Relaxed structures: GaIn2As3

Hydrostatic pressure was applied to GaIn2As3. The atoms and the lattice relaxed at each pressure.

GaIn2As3 (Cmcm), at 1 GPa, relaxed in PBEsol (VASP):
{"group": "Cmcm", "cell": {"a": 4.312, "b": 24.566, "c": 5.647}, "sites": [["As", "4c", 0, 0.0519, 0.75], ["As", "4c", 0, 0.2739, 0.25], ["As", "4c", 0, 0.3765, 0.75], ["Ga", "4c", 0, 0.2763, 0.75], ["In", "4c", 0, 0.0593, 0.25], ["In", "4c", 0, 0.3844, 0.25]]}

GaIn2As3 (Cmcm), at 2 GPa, relaxed in PBEsol (VASP):
{"group": "Cmcm", "cell": {"a": 4.253, "b": 24.65, "c": 5.606}, "sites": [["As", "4c", 0, 0.0513, 0.75], ["As", "4c", 0, 0.2745, 0.25], ["As", "4c", 0, 0.3759, 0.75], ["Ga", "4c", 0, 0.2764, 0.75], ["In", "4c", 0, 0.059, 0.25], ["In", "4c", 0, 0.3843, 0.25]]}

GaIn2As3 (Cmcm), at 3 GPa, relaxed in PBEsol (VASP):
{"group": "Cmcm", "cell": {"a": 4.105, "b": 25.26, "c": 5.532}, "sites": [["As", "4c", 0, 0.05, 0.75], ["As", "4c", 0, 0.2757, 0.25], ["As", "4c", 0, 0.3746, 0.75], ["Ga", "4c", 0, 0.2773, 0.75], ["In", "4c", 0, 0.0576, 0.25], ["In", "4c", 0, 0.3834, 0.25]]}

GaIn2As3 (Cmcm), at 4 GPa, relaxed in PBEsol (VASP):
{"group": "Cmcm", "cell": {"a": 4.035, "b": 25.432, "c": 5.491}, "sites": [["As", "4c", 0, 0.0495, 0.75], ["As", "4c", 0, 0.2762, 0.25], ["As", "4c", 0, 0.374, 0.75], ["Ga", "4c", 0, 0.2776, 0.75], ["In", "4c", 0, 0.0572, 0.25], ["In", "4c", 0, 0.383, 0.25]]}
